Relaxed structures: Mg3ZnO2S2

In Mg3ZnO2S2, every Zn atom was replaced by Ca or Cd. Each began in the structure of Mg3ZnO2S2, and the atoms and the lattice relaxed within its symmetry.

Mg3ZnO2S2 (C2), relaxed in r2SCAN (our DFT code):
{"group": "C2", "cell": {"a": 10.961, "b": 5.134, "c": 5.121, "beta": 116.79}, "sites": [["Mg", "2b", 0, 0.049, 0.5], ["Mg", "4c", 0.249, 0.1236, 0.1787], ["O", "4c", 0.1256, 0.8763, 0.8756], ["S", "4c", 0.1233, 0.3854, 0.3696], ["Zn", "2a", 0, 0.6804, 0]]}

Mg3ZnO2S2 (C2), relaxed in r2SCAN+rVV10 (our DFT code):
{"group": "C2", "cell": {"a": 10.92, "b": 5.125, "c": 5.11, "beta": 116.79}, "sites": [["Mg", "2b", 0, 0.0487, 0.5], ["Mg", "4c", 0.249, 0.1234, 0.1784], ["O", "4c", 0.1256, 0.8763, 0.8756], ["S", "4c", 0.1233, 0.3855, 0.3696], ["Zn", "2a", 0, 0.6809, 0]]}

Mg3ZnO2S2 (C2), relaxed in LDA (SIESTA):
{"group": "C2", "cell": {"a": 10.681, "b": 5.152, "c": 5.116, "beta": 116.99}, "sites": [["Mg", "2b", 0, 0.0475, 0.5], ["Mg", "4c", 0.2494, 0.1216, 0.1769], ["O", "4c", 0.1248, 0.8757, 0.8759], ["S", "4c", 0.1234, 0.3871, 0.3684], ["Zn", "2a", 0, 0.6837, 0]]}

CaMg3O2S2 (C2), relaxed in PBEsol (our DFT code):
{"group": "C2", "cell": {"a": 9.34, "b": 5.794, "c": 5.873, "beta": 123.89}, "sites": [["Ca", "2a", 0, 0.3012, 0], ["Mg", "2b", 0, 0.9363, 0.5], ["Mg", "4c", 0.2478, 0.8644, 0.3165], ["O", "4c", 0.14, 0.1138, 0.4099], ["S", "4c", 0.1369, 0.653, 0.8698]]}

CaMg3O2S2 (C2), relaxed in r2SCAN+rVV10 (our DFT code):
{"group": "C2", "cell": {"a": 9.378, "b": 5.774, "c": 5.862, "beta": 123.4}, "sites": [["Ca", "2b", 0, 0.0501, 0.5], ["Mg", "2a", 0, 0.6859, 0], ["Mg", "4c", 0.2478, 0.6145, 0.8167], ["O", "4c", 0.1409, 0.8628, 0.913], ["S", "4c", 0.1368, 0.4047, 0.369]]}

CaMg3O2S2 (C2), relaxed in LDA (SIESTA):
{"group": "C2", "cell": {"a": 9.155, "b": 5.797, "c": 5.865, "beta": 124.78}, "sites": [["Ca", "2a", 0, 0.3022, 0], ["Mg", "2b", 0, 0.9386, 0.5], ["Mg", "4c", 0.2461, 0.863, 0.3154], ["O", "4c", 0.1402, 0.1144, 0.4083], ["S", "4c", 0.137, 0.6522, 0.8697]]}

Mg3CdO2S2 (C2), relaxed in PBEsol (our DFT code):
{"group": "C2", "cell": {"a": 11.104, "b": 5.233, "c": 5.306, "beta": 117.2}, "sites": [["Cd", "2a", 0, 0.3191, 0], ["Mg", "2b", 0, 0.9469, 0.5], ["Mg", "4c", 0.248, 0.869, 0.3171], ["O", "4c", 0.1339, 0.1122, 0.402], ["S", "4c", 0.1293, 0.6358, 0.8686]]}

Mg3CdO2S2 (C2), relaxed in r2SCAN+rVV10 (our DFT code):
{"group": "C2", "cell": {"a": 11.096, "b": 5.206, "c": 5.304, "beta": 116.72}, "sites": [["Cd", "2a", 0, 0.3143, 0], ["Mg", "2b", 0, 0.9457, 0.5], ["Mg", "4c", 0.2485, 0.8692, 0.3172], ["O", "4c", 0.1345, 0.1121, 0.4041], ["S", "4c", 0.1291, 0.6387, 0.8687]]}

Mg3CdO2S2 (C2), relaxed in LDA (SIESTA):
{"group": "C2", "cell": {"a": 10.939, "b": 5.236, "c": 5.297, "beta": 117.75}, "sites": [["Cd", "2a", 0, 0.3188, 0], ["Mg", "2b", 0, 0.9484, 0.5], ["Mg", "4c", 0.2476, 0.8685, 0.3181], ["O", "4c", 0.1337, 0.1127, 0.4006], ["S", "4c", 0.1296, 0.6352, 0.8685]]}

Mg3CdO2S2 (C2), held on the lattice of Mg3ZnO2S2, relaxed in r2SCAN (our DFT code):
{"group": "C2", "cell": {"a": 10.962, "b": 5.133, "c": 5.121, "beta": 116.79}, "sites": [["Cd", "2a", 0, 0.6753, 0], ["Mg", "2b", 0, 0.0481, 0.5], ["Mg", "4c", 0.2472, 0.1298, 0.1765], ["O", "4c", 0.1341, 0.8919, 0.8644], ["S", "4c", 0.1303, 0.3666, 0.3955]]}

Mg3CdO2S2 (C2), held on the lattice of Mg3ZnO2S2, relaxed in PBEsol (our DFT code):
{"group": "C2", "cell": {"a": 10.852, "b": 5.153, "c": 5.128, "beta": 116.79}, "sites": [["Cd", "2a", 0, 0.6711, 0], ["Mg", "2b", 0, 0.0464, 0.5], ["Mg", "4c", 0.2463, 0.1306, 0.1751], ["O", "4c", 0.1335, 0.8915, 0.8656], ["S", "4c", 0.1305, 0.3691, 0.3967]]}

Mg3CdO2S2 (C2), held on the lattice of Mg3ZnO2S2, relaxed in r2SCAN+rVV10 (our DFT code):
{"group": "C2", "cell": {"a": 10.921, "b": 5.124, "c": 5.11, "beta": 116.79}, "sites": [["Cd", "2a", 0, 0.6755, 0], ["Mg", "2b", 0, 0.0476, 0.5], ["Mg", "4c", 0.2471, 0.1297, 0.1762], ["O", "4c", 0.1342, 0.892, 0.8644], ["S", "4c", 0.1303, 0.3667, 0.3957]]}

Mg3CdO2S2 (C2), held on the lattice of Mg3ZnO2S2, relaxed in LDA (SIESTA):
{"group": "C2", "cell": {"a": 10.684, "b": 5.152, "c": 5.115, "beta": 116.98}, "sites": [["Cd", "2a", 0, 0.6698, 0], ["Mg", "2b", 0, 0.044, 0.5], ["Mg", "4c", 0.2453, 0.1319, 0.1728], ["O", "4c", 0.1334, 0.8912, 0.8664], ["S", "4c", 0.131, 0.37, 0.3989]]}
